Relaxed structures: Ga2PAs

One point defect at a time was put into Ga2PAs: As-on-P antisite (site 2 of 2); Ga vacancy (site 4 of 4). The perfect cell has 32 atoms. Its lattice was held, and the atoms relaxed.

Ga2PAs (P2), relaxed in PBEsol (VASP):
{"group": "P2", "cell": {"a": 7.845, "b": 5.544, "c": 8.769, "beta": 116.57}, "sites": [["As", "2e", 0.2443, 0.2504, 0], ["As", "2e", 0.3732, 0.7503, 0.7465], ["Ga", "1a", 0, 0.9787, 0], ["Ga", "1c", 0.5, 0.0043, 0], ["Ga", "2e", 0.1155, 0.5001, 0.7428], ["Ga", "2e", 0.2476, 0.0084, 0.4952], ["Ga", "2e", 0.3728, 0.5, 0.2571], ["P", "1b", 0, 0.2497, 0.5], ["P", "1d", 0.5, 0.2496, 0.5], ["P", "2e", 0.1271, 0.7497, 0.2542]]}

A neutral As-on-P antisite (site 2 of 2) in Ga2PAs (P2), 32-atom cell, relaxed in PBEsol (VASP):
32
Lattice="-3.9224 0 7.843 -7.8447 -5.5436 0 7.8447 -5.5436 0" pbc="T T T"
Ga -3.922 -5.524 0
Ga 3.922 -5.502 0
As -1.924 -4.157 0.008
As 1.908 -4.155 0.012
Ga 0.007 -0.113 0.005
Ga -1.909 -8.325 2.004
Ga 1.916 -8.271 1.966
As -3.913 -6.943 1.979
P -0.011 -6.919 1.985
As 3.933 -6.913 1.981
Ga -1.922 -2.784 2.021
Ga 1.912 -2.768 2.022
P -0.012 -1.4 1.987
P -1.977 -9.704 3.913
Ga -7.901 -5.536 3.884
Ga 0.008 -5.495 3.883
As -5.884 -4.162 3.922
P -1.946 -4.16 3.93
P 1.961 -4.158 3.922
Ga -3.866 -5.536 3.959
Ga 3.914 -5.495 3.96
Ga -5.834 -8.312 5.821
Ga -2 -8.327 5.822
Ga -2.014 -2.782 5.839
As -7.854 -6.943 5.864
P -3.91 -6.944 5.856
As -0.011 -6.913 5.862
Ga -5.839 -2.727 5.877
P -3.912 -1.375 5.858
As -5.831 -9.699 7.831
As -1.999 -9.7 7.835
Ga -3.929 -5.657 7.838

A neutral Ga vacancy (site 4 of 4) in Ga2PAs (P2), 32-atom cell, relaxed in PBEsol (VASP):
{"group": "C2", "cell": {"a": 15.689, "b": 11.087, "c": 8.769, "beta": 116.57}, "sites": [["As", "4c", 0.1007, 0.1154, 0.9993], ["As", "4c", 0.1265, 0.6255, 0.0004], ["As", "4c", 0.1859, 0.8732, 0.746], ["As", "4c", 0.1882, 0.3722, 0.7506], ["Ga", "2a", 0, 0.4912, 0], ["Ga", "4c", 0.0537, 0.7539, 0.7431], ["Ga", "4c", 0.0572, 0.2475, 0.7488], ["Ga", "4c", 0.1222, 0.0013, 0.4873], ["Ga", "4c", 0.1248, 0.5052, 0.5002], ["Ga", "4c", 0.1824, 0.7527, 0.258], ["Ga", "4c", 0.1828, 0.2485, 0.2496], ["Ga", "4c", 0.2397, 0.0033, 0.9982], ["P", "2b", 0, 0.1241, 0.5], ["P", "2b", 0, 0.6261, 0.5], ["P", "4c", 0.0593, 0.8833, 0.2355], ["P", "4c", 0.064, 0.3773, 0.2563], ["P", "4c", 0.2492, 0.1253, 0.4968]]}
